La2ZnAgGe2 (P-6m2)

This crystal was built from La2PdAgGe2 (P-6m2) by replacing Pd by Zn.

We optimised the atoms and lattice with plane-wave r2SCAN in our DFT code, keeping the symmetry. For comparison we relaxed it with PBEsol (our DFT code).

Computing times, on virtual CPUs of a shared AMD EPYC server
Method | k-points | One run
r2SCAN (our DFT code) | 10×10×5 | 47 s on 1 CPU
PBEsol (our DFT code) | 10×10×5 | 25 s on 1 CPU
r2SCAN+SOC (our DFT code) | 10×10×5 | 1.8 min on 1 CPU
MS-B86bl (VASP) | 10×10×5 | not given
HISS (our DFT code) | 8×8×4 | 65 s on 4 CPUs
HSE06 (our DFT code) | 8×8×4 | 55 s on 4 CPUs
One run is the wall time to compute the 6-atom cell from scratch, at fixed geometry with those k-points, plus any analysis of its bands, orbitals and charges, which differs between methods.

The plasma energy is the unscreened one, from the bands' slopes on the Fermi surface, which was sampled on a fine grid of its own, and not on the k-mesh. It is not the plasmon's energy, which is shifted by transitions between bands. Among metals that have been measured, Drude fits to optical data mostly come within 10% of such values for simple and noble metals. They are up to about 40% lower for transition metals and their compounds, and lower still for strongly correlated ones. The mean over directions is a root mean square, and can be far from the value in any one direction: here the values in the basal plane and along c differ by a factor of up to 1.8. The product ρλ of resistivity and mean free path follows from the Fermi surface alone, which was sampled on a fine grid of its own, and not on the k-mesh. It assumes one mean free path λ for all electrons, and gives neither ρ nor λ by itself. The smaller it is, the less resistivity a thin film's or wire's surfaces add. As a guide to real films it is rough: among metals that have been measured, fits to resistivity against thickness match it for some, and are larger for most, at times tenfold. The mean over directions is a harmonic one, and can be far from the value in any one direction: here the values in the basal plane and along c differ by a factor of up to 2.3.

The crystal is hexagonal (P-6m2). Its primitive cell in extended XYZ format, in Å:
6
Lattice="4.4087 0 0 -2.2043 3.818 0 0 0 8.5068" pbc="T T T"
Ge 0 2.545 4.253
Ge 2.204 1.273 0
Zn 0 2.545 0
Ag 2.204 1.273 4.253
La 0 0 2.185
La 0 0 6.322

Property | r2SCAN | PBEsol
Formation energy (eV/atom) | −0.712 | −0.652
Volume per atom (Å³) | 23.86 | 22.82
Drude plasma energy (mean over directions), in eV | 2.78 | 2.81
Resistivity times mean free path, ρλ (mean over directions), in 10⁻¹⁶ Ω m² | 19.1 | 18.7

It has no band gap in r2SCAN. It has none in HISS or HSE06 either.

At 0 K, PBEsol finds an imaginary vibration in a supercell of 192 atoms, which may only come from too few k-points.